Relaxed structures: WSi2

In WSi2, one W atom in 9 was replaced by Na, Sc or Fe. All runs used one cell of 27 atoms, in which the atoms and the lattice relaxed.

Na substituting for W in WSi2 (P6222), 1 in 9, relaxed in r2SCAN:
27
Lattice="0 -8.0269 0 6.9716 -4.0134 0.0045 -2.3195 -4.0134 6.5613" pbc="T T T"
Si 6.918 -10.741 0.013
Si 4.691 -9.323 0.012
Na 2.324 -8.026 0.002
Si 2.324 -5.277 0.002
W 4.655 -4.016 0.014
Si 2.324 -2.753 0.002
Si 5.837 -11.389 2.21
W 3.445 -10.03 2.187
Si 1.15 -8.707 2.204
Si 5.787 -8.669 2.199
Si 3.507 -7.362 2.187
W 1.196 -6.023 2.172
W 5.819 -6.018 2.243
Si 3.445 -4.661 2.188
Si 1.187 -3.363 2.188
W 3.481 -6.018 4.326
Si 3.463 -11.389 4.359
W 1.132 -10.037 4.392
Si -1.117 -8.674 4.376
Si 3.513 -8.669 4.37
Si 1.141 -7.376 4.376
W -1.117 -6.016 4.378
Si 1.178 -4.693 4.36
Si -1.179 -3.349 4.377
W 4.645 -12.043 6.555
Si 2.382 -10.741 6.556
Si 4.609 -9.323 6.557

Na substituting for W in WSi2 (P6222), 1 in 9, relaxed in PBEsol:
27
Lattice="0 -8.0179 0 6.9583 -4.009 0.0049 -2.3147 -4.009 6.5548" pbc="T T T"
Si 6.911 -10.724 0.012
Si 4.677 -9.318 0.009
Na 2.319 -8.017 0.002
Si 2.319 -5.278 0.002
W 4.646 -4.012 0.013
Si 2.319 -2.743 0.002
Si 5.826 -11.375 2.206
W 3.441 -10.019 2.184
Si 1.15 -8.694 2.198
Si 5.775 -8.66 2.198
Si 3.497 -7.355 2.182
W 1.192 -6.016 2.172
W 5.806 -6.012 2.242
Si 3.443 -4.656 2.186
Si 1.183 -3.359 2.188
W 3.476 -6.012 4.321
Si 3.457 -11.375 4.357
W 1.132 -10.025 4.386
Si -1.119 -8.665 4.372
Si 3.507 -8.66 4.365
Si 1.141 -7.368 4.37
W -1.117 -6.01 4.374
Si 1.174 -4.685 4.36
Si -1.173 -3.346 4.376
W 4.636 -12.03 6.55
Si 2.371 -10.724 6.551
Si 4.606 -9.318 6.554

Na substituting for W in WSi2 (P6222), 1 in 9, relaxed in r2SCAN+rVV10:
27
Lattice="0 -8.0131 0 6.9583 -4.0066 0.0044 -2.3151 -4.0066 6.5518" pbc="T T T"
Si 6.907 -10.722 0.013
Si 4.68 -9.307 0.011
Na 2.319 -8.012 0.001
Si 2.319 -5.27 0.001
W 4.646 -4.009 0.014
Si 2.319 -2.746 0.001
Si 5.826 -11.369 2.206
W 3.44 -10.013 2.183
Si 1.149 -8.691 2.198
Si 5.776 -8.654 2.196
Si 3.5 -7.35 2.182
W 1.193 -6.013 2.17
W 5.807 -6.008 2.239
Si 3.44 -4.653 2.185
Si 1.185 -3.357 2.185
W 3.475 -6.008 4.32
Si 3.456 -11.369 4.353
W 1.131 -10.019 4.385
Si -1.116 -8.659 4.37
Si 3.506 -8.654 4.364
Si 1.139 -7.364 4.369
W -1.116 -6.006 4.372
Si 1.175 -4.684 4.356
Si -1.176 -3.344 4.373
W 4.636 -12.022 6.545
Si 2.375 -10.722 6.546
Si 4.602 -9.307 6.548

Sc substituting for W in WSi2 (P6222), 1 in 9, relaxed in r2SCAN:
27
Lattice="0 -8.0219 0 6.9828 -4.011 0.0015 -2.3262 -4.011 6.5395" pbc="T T T"
Sc 2.328 -8.017 0
Si 4.678 -6.722 0.023
Si 2.328 -5.277 0
Si 6.97 -5.309 0.021
W 4.654 -4.01 0.008
Si 2.328 -2.738 0
Si 5.85 -11.385 2.186
W 3.479 -10.026 2.169
Si 1.124 -8.693 2.179
Si 5.796 -8.673 2.181
Si 3.546 -7.361 2.17
W 1.168 -6.017 2.16
W 5.833 -6.021 2.23
Si 3.46 -4.654 2.179
Si 1.182 -3.361 2.187
W 3.479 -6.021 4.312
Si 3.462 -11.385 4.356
W 1.161 -10.028 4.38
Si -1.131 -8.665 4.361
Si 3.516 -8.673 4.361
Si 1.147 -7.372 4.353
W -1.15 -6.015 4.371
Si 1.206 -4.682 4.362
Si -1.217 -3.35 4.37
Si 4.634 -14.744 6.519
Si 2.342 -13.331 6.521
W 4.658 -12.032 6.534

Sc substituting for W in WSi2 (P6222), 1 in 9, relaxed in PBEsol:
27
Lattice="0 -8.0103 0 6.9691 -4.0052 0.0014 -2.3216 -4.0052 6.5319" pbc="T T T"
Sc 2.323 -8.006 0
Si 4.664 -6.71 0.022
Si 2.323 -5.278 0
Si 6.96 -5.302 0.02
W 4.645 -4.004 0.007
Si 2.323 -2.726 0
Si 5.837 -11.368 2.182
W 3.474 -10.013 2.168
Si 1.128 -8.678 2.174
Si 5.785 -8.661 2.179
Si 3.53 -7.352 2.167
W 1.166 -6.007 2.16
W 5.82 -6.012 2.224
Si 3.456 -4.649 2.177
Si 1.179 -3.355 2.185
Si 1.145 -7.361 4.348
W 3.473 -6.012 4.31
Si 3.457 -11.368 4.352
W 1.159 -10.012 4.372
Si -1.132 -8.654 4.356
Si 3.508 -8.661 4.356
W -1.15 -6.008 4.365
Si 1.196 -4.673 4.358
Si -1.206 -3.346 4.366
Si 4.629 -14.721 6.513
Si 2.334 -13.313 6.514
W -2.32 -8.01 6.526

Sc substituting for W in WSi2 (P6222), 1 in 9, relaxed in r2SCAN+rVV10:
27
Lattice="0 -8.0078 0 6.9697 -4.0039 0.0013 -2.3219 -4.0039 6.5309" pbc="T T T"
Sc 2.323 -8.003 0
Si 4.669 -6.71 0.023
Si 2.323 -5.269 0
Si 6.958 -5.299 0.021
W 4.646 -4.003 0.008
Si 2.323 -2.732 0
Si 5.838 -11.364 2.183
W 3.473 -10.009 2.167
Si 1.122 -8.677 2.175
Si 5.785 -8.657 2.178
Si 3.538 -7.349 2.167
W 1.166 -6.006 2.158
W 5.822 -6.01 2.226
Si 3.454 -4.646 2.176
Si 1.18 -3.355 2.184
Si 1.145 -7.359 4.348
W 3.472 -6.01 4.307
Si 3.456 -11.364 4.35
W 1.159 -10.01 4.373
Si 3.509 -8.657 4.355
Si -1.129 -8.65 4.356
W -1.149 -6.005 4.365
Si 1.202 -4.673 4.356
Si -1.213 -3.345 4.365
Si 4.626 -14.718 6.511
Si 2.337 -13.307 6.512
W 4.649 -12.011 6.525

Fe substituting for W in WSi2 (P6222), 1 in 9, spin-polarized, relaxed in r2SCAN:
27
Lattice="0 -7.9514 0 6.8414 -3.9757 -0.0005 -2.2809 -3.9757 6.5715" pbc="T T T"
Si 4.546 -9.23 0.021
Fe 2.28 -7.959 0
Si 0.016 -6.674 0.023
Si 2.28 -5.272 0
W 4.571 -3.974 0.003
Si 2.28 -2.677 0
Si 1.165 -8.601 2.149
Si 3.399 -7.299 2.149
Si 5.735 -11.283 2.197
W 3.395 -9.941 2.197
Si 5.664 -8.586 2.196
W 1.167 -5.959 2.193
W 5.698 -5.964 2.185
Si 3.394 -4.632 2.192
Si 1.163 -3.331 2.19
Si 3.386 -11.283 4.374
W 1.113 -9.935 4.378
Si -1.114 -8.608 4.379
Si 3.457 -8.586 4.375
Si 1.117 -7.306 4.381
W -1.115 -5.966 4.374
W 3.424 -5.964 4.386
Si 1.115 -4.626 4.422
Si -1.119 -3.323 4.422
Si 2.264 -10.649 6.548
W 4.551 -11.926 6.568
Si -2.266 -5.255 6.55

Fe substituting for W in WSi2 (P6222), 1 in 9, spin-polarized, relaxed in PBEsol:
27
Lattice="0 -7.9402 0 6.825 -3.9701 -0.0006 -2.2755 -3.9701 6.567" pbc="T T T"
Si 4.531 -9.221 0.02
Fe 2.275 -7.95 0
Si 0.021 -6.66 0.023
Si 2.275 -5.271 0
W 4.562 -3.969 0.003
Si 2.275 -2.667 0
Si 1.168 -8.587 2.139
Si 3.386 -7.289 2.141
Si 5.72 -11.265 2.195
W 3.39 -9.928 2.195
Si 5.651 -8.574 2.196
W 5.683 -5.956 2.179
W 1.163 -5.95 2.194
Si 3.388 -4.628 2.19
Si 1.158 -3.326 2.19
Si 3.379 -11.265 4.371
W 1.112 -9.92 4.372
Si -1.113 -8.598 4.376
Si 3.448 -8.574 4.37
Si 1.116 -7.296 4.377
W -1.116 -5.958 4.372
W 3.417 -5.956 4.387
Si 1.107 -4.617 4.427
Si -1.111 -3.319 4.426
Si 2.253 -10.63 6.544
Si -2.257 -5.251 6.547
W 4.538 -11.909 6.563

Fe substituting for W in WSi2 (P6222), 1 in 9, spin-polarized, relaxed in r2SCAN+rVV10:
27
Lattice="0 -7.9375 0 6.8292 -3.9688 -0.0004 -2.2768 -3.9688 6.5625" pbc="T T T"
Si 4.537 -9.214 0.021
Fe 2.276 -7.944 0
Si 0.017 -6.662 0.023
Si 2.276 -5.264 0
W 4.562 -3.968 0.003
Si 2.276 -2.672 0
Si 1.163 -8.586 2.145
Si 3.393 -7.287 2.145
Si 5.724 -11.263 2.194
W 3.39 -9.925 2.194
Si 5.654 -8.571 2.193
W 5.688 -5.954 2.182
W 1.164 -5.948 2.191
Si 3.388 -4.624 2.189
Si 1.16 -3.325 2.187
Si 3.381 -11.263 4.368
W 1.112 -9.917 4.371
Si -1.112 -8.593 4.373
Si 3.451 -8.571 4.369
Si 1.115 -7.294 4.375
W -1.114 -5.956 4.368
W 3.418 -5.954 4.38
Si 1.113 -4.617 4.417
Si -1.117 -3.318 4.417
Si 2.259 -10.631 6.539
Si -2.261 -5.245 6.542
W 4.543 -11.905 6.559
